Relaxed structures: SnGeSiN4

One point defect at a time was put into SnGeSiN4: Ge-on-Si antisite (site 1 of 2); Si-on-Ge antisite (site 2 of 2). The perfect cell has 28 atoms. Its lattice was held, and the atoms relaxed.

SnGeSiN4 (Pm), relaxed in r2SCAN (VASP):
{"group": "Pm", "cell": {"a": 8.132, "b": 3.12, "c": 8.201, "beta": 119.08}, "sites": [["Ge", "1b", 0.7827, 0.5, 0.5971], ["Ge", "1b", 0.8421, 0.5, 0.2457], ["N", "1a", 0.3051, 0, 0.992], ["N", "1a", 0.3074, 0, 0.6494], ["N", "1a", 0.7164, 0, 0.67], ["N", "1a", 0.9824, 0, 0.3013], ["N", "1b", 0.0411, 0.5, 0.6931], ["N", "1b", 0.2928, 0.5, 0.3508], ["N", "1b", 0.6684, 0.5, 0.9983], ["N", "1b", 0.6823, 0.5, 0.3438], ["Si", "1a", 0.1653, 0, 0.7525], ["Si", "1a", 0.2265, 0, 0.4115], ["Sn", "1a", 0.5876, 0, 0.8285], ["Sn", "1b", 0.4001, 0.5, 0.166]]}

A neutral Ge-on-Si antisite (site 1 of 2) in SnGeSiN4 (Pm), 28-atom cell, relaxed in r2SCAN (VASP):
28
Lattice="0 -6.2403 0 8.2009 0 0.0854 -4.0266 3.1201 7.0649" pbc="T T T"
N 5.612 -3.12 0.163
N 5.644 0 0.185
Ge 5.54 -4.676 1.168
Ge 5.54 -1.564 1.168
Ge 2.428 -4.691 1.615
Ge 2.428 -1.549 1.615
N 1.569 -3.12 2.05
N 1.589 0 2.119
N -1.294 -4.669 2.281
N 4.109 -4.67 2.304
N -1.294 -1.571 2.281
N 4.109 -1.571 2.304
Sn -0.259 -3.12 2.938
Sn -0.275 0 2.895
Sn 4.411 -1.575 4.304
Sn 4.411 1.575 4.304
N -2.701 -3.12 4.866
N 0.082 -3.12 4.931
N 0.137 0 4.864
N 5.439 0 4.919
N 2.486 -1.571 5.066
N 2.486 1.571 5.066
Si 1.708 -3.12 5.522
Si 1.73 0 5.499
Si -1.337 -3.12 5.926
Ge -1.325 0 5.95
N -1.367 -1.631 6.857
N -1.367 1.631 6.857

A neutral Ge-on-Si antisite (site 1 of 2) in SnGeSiN4 (Pm), 28-atom cell, relaxed in PBE (VASP):
28
Lattice="0 -6.2928 0 8.2668 0 0.0786 -4.0654 3.1464 7.1254" pbc="T T T"
N 5.667 -3.146 0.157
N 5.701 0 0.179
Ge 5.581 -4.716 1.171
Ge 5.581 -1.577 1.171
Ge 2.441 -4.73 1.624
Ge 2.441 -1.562 1.624
N 1.571 -3.146 2.052
N 1.594 0 2.129
N -1.319 -4.708 2.317
N 4.138 -4.708 2.317
N -1.319 -1.584 2.317
N 4.138 -1.584 2.317
Sn -0.283 0 2.917
Sn -0.266 -3.146 2.961
Sn 4.446 -1.589 4.335
Sn 4.446 1.589 4.335
N -2.73 -3.146 4.918
N 0.137 0 4.902
N 0.08 -3.146 4.972
N 5.477 0 4.957
N 2.502 -1.584 5.103
N 2.502 1.584 5.103
Si 1.744 0 5.54
Si 1.721 -3.146 5.563
Si -1.349 -3.146 5.975
Ge -1.336 0 5.998
N -1.377 -1.647 6.912
N -1.377 1.647 6.912

A neutral Si-on-Ge antisite (site 2 of 2) in SnGeSiN4 (Pm), 28-atom cell, relaxed in r2SCAN (VASP):
28
Lattice="0 -6.2403 0 8.2009 0 0.0854 -4.0266 3.1201 7.0649" pbc="T T T"
N 5.607 -3.191 0.236
N 5.607 0.071 0.236
Si 5.565 -4.68 1.207
Ge 5.543 -1.56 1.188
Ge 2.468 -4.68 1.562
Ge 2.433 -1.56 1.584
N 1.6 -3.133 2.076
N 1.6 0.013 2.076
N 4.174 -4.68 2.247
N 6.9 -4.68 2.297
N -1.26 -1.56 2.269
N 4.105 -1.56 2.317
Sn -0.256 -3.135 2.916
Sn -0.256 0.015 2.916
Sn 4.406 -1.56 4.326
Sn 4.395 1.56 4.282
N -2.719 -3.13 4.854
N 0.081 -3.129 4.924
N -2.719 0.01 4.854
N 0.081 0.008 4.924
N 2.471 -1.56 5.079
N 2.481 1.56 5.125
Si 1.697 -3.108 5.56
Si 1.697 -0.012 5.56
Si -1.348 -3.123 5.909
Si -1.348 0.003 5.909
N -1.394 -1.56 6.782
N -1.372 1.56 6.805

A neutral Si-on-Ge antisite (site 2 of 2) in SnGeSiN4 (Pm), 28-atom cell, relaxed in PBE (VASP):
28
Lattice="0 -6.2928 0 8.2668 0 0.0786 -4.0654 3.1464 7.1254" pbc="T T T"
N 5.655 -3.22 0.231
N 5.655 0.074 0.231
Si 5.607 -4.72 1.209
Ge 5.584 -1.573 1.192
Ge 2.484 -4.72 1.57
Ge 2.447 -1.573 1.592
N 1.609 -3.16 2.087
N 1.609 0.013 2.087
N 4.208 -4.72 2.26
N 6.953 -4.72 2.308
N -1.278 -1.573 2.297
N 4.134 -1.573 2.332
Sn -0.262 -3.162 2.937
Sn -0.262 0.015 2.937
Sn 4.428 1.573 4.315
Sn 4.438 -1.573 4.36
N -2.748 -3.157 4.905
N -2.748 0.01 4.905
N 0.078 -3.155 4.963
N 0.078 0.009 4.963
N 2.485 -1.573 5.118
N 2.494 1.573 5.166
Si 1.707 -3.134 5.603
Si 1.707 -0.012 5.603
Si -1.36 -3.149 5.957
Si -1.36 0.003 5.957
N -1.406 -1.573 6.835
N -1.383 1.573 6.858
